Crystal record: Ga4In2N4SbP (Cm)

This crystal was modelled from Ga2AlN2P (Imm2; itself made from GaN by substitution) by replacing 50% of the P by Sb in an ordered pattern, then replacing Al by In.

Structure relaxed by r2SCAN in a DFT program. Relaxed separately: the hybrid HSE06 and PBEsol.

Computing times, on virtual CPUs of a shared AMD EPYC server
Method | k-points | One run
r2SCAN | 6×6×6 | 2.5 min on 1 CPU
PBEsol | 6×6×6 | 1.8 min on 1 CPU
HSE06 | 6×6×6 | 1.8 min on 8 CPUs
One run is the wall time to compute the 12-atom cell from scratch, at fixed geometry with those k-points, plus any analysis of its bands, orbitals and charges, which differs between methods.

A machine-learned potential finds that this structure, once disturbed, distorts and gains at least 6 meV per atom. The formation energy's elemental references include orthorhombic P. HSE06 tends to make a metal's bands too wide and its moments too large, so a GGA is often nearer to measurement. The density of states is a broadened average over interpolated bands, and can be 20% or more from the value at the Fermi level itself.

data_Ga4In2N4SbP
_symmetry_space_group_name_H-M 'Cm'
_symmetry_Int_Tables_number 8
_cell_length_a 6.067
_cell_length_b 11.696
_cell_length_c 5.997
_cell_angle_alpha 90
_cell_angle_beta 115.24
_cell_angle_gamma 90
loop_
_atom_site_label
_atom_site_fract_x
_atom_site_fract_y
_atom_site_fract_z
N1 0.3681 0.2007 0.6274
N2 0.3778 0.3145 0.1228
In1 0.918 0 0.0127
In2 0.4041 0 0.5982
Sb1 0.4343 0 0.1345
P1 0.9242 0 0.5739
Ga1 0.0242 0.2929 0.9828
Ga2 0.0147 0.1961 0.4824

Property | Method and value
Formation energy (eV/atom) | r2SCAN gives −0.172, HSE06 gives −0.078, PBEsol gives −0.131
Volume per atom (Å³) | r2SCAN gives 16.04, HSE06 gives 16.01, PBEsol gives 15.92
Bulk modulus (GPa) | PBEsol gives 109
Density of states within 0.4 eV of E_F (states/eV per atom) | r2SCAN gives 0.19, HSE06 gives 0.17, PBEsol gives 0.20
Shear modulus (GPa) | PBEsol gives 49

It has no band gap in r2SCAN. It has none in HSE06 either.

At 0 K, r2SCAN finds no imaginary vibration at the zone centre.